Relaxed structures: Fe2RhNi

A uniaxial stress strained Fe2RhNi along [001]. Positive strain is tensile. Indices refer to the conventional cell of the ordered crystal (P4/mmm). The atoms and the rest of the lattice relaxed, so that the only stress is the imposed one.

Fe2RhNi (P4/mmm), -1.5% uniaxial strain along [001], spin-polarized, relaxed in PBE (VASP):
{"group": "P4/mmm", "cell": {"a": 3.037, "c": 10.839}, "sites": [["Fe", "1a", 0, 0, 0], ["Fe", "1b", 0, 0, 0.5], ["Fe", "2g", 0, 0, 0.2713], ["Ni", "2h", 0.5, 0.5, 0.3843], ["Rh", "2h", 0.5, 0.5, 0.1354]]}

Fe2RhNi (P4/mmm), -0.75% uniaxial strain along [001], spin-polarized, relaxed in PBE (VASP):
{"group": "P4/mmm", "cell": {"a": 3.029, "c": 10.922}, "sites": [["Fe", "1a", 0, 0, 0], ["Fe", "1b", 0, 0, 0.5], ["Fe", "2g", 0, 0, 0.2716], ["Ni", "2h", 0.5, 0.5, 0.3845], ["Rh", "2h", 0.5, 0.5, 0.1355]]}

Fe2RhNi (P4/mmm), +0.75% uniaxial strain along [001], spin-polarized, relaxed in PBE (VASP):
{"group": "P4/mmm", "cell": {"a": 3.012, "c": 11.087}, "sites": [["Fe", "1a", 0, 0, 0], ["Fe", "1b", 0, 0, 0.5], ["Fe", "2g", 0, 0, 0.272], ["Ni", "2h", 0.5, 0.5, 0.3848], ["Rh", "2h", 0.5, 0.5, 0.1358]]}

Fe2RhNi (P4/mmm), +1.5% uniaxial strain along [001], spin-polarized, relaxed in PBE (VASP):
{"group": "P4/mmm", "cell": {"a": 3.004, "c": 11.169}, "sites": [["Fe", "1a", 0, 0, 0], ["Fe", "1b", 0, 0, 0.5], ["Fe", "2g", 0, 0, 0.2719], ["Ni", "2h", 0.5, 0.5, 0.3848], ["Rh", "2h", 0.5, 0.5, 0.1358]]}

Fe2RhNi (P4/mmm), +1.5% uniaxial strain along [001], other dimensions held, spin-polarized, relaxed in PBE (VASP):
{"group": "P4/mmm", "cell": {"a": 3.021, "c": 11.169}, "sites": [["Fe", "1a", 0, 0, 0], ["Fe", "1b", 0, 0, 0.5], ["Fe", "2g", 0, 0, 0.2718], ["Ni", "2h", 0.5, 0.5, 0.3848], ["Rh", "2h", 0.5, 0.5, 0.1358]]}
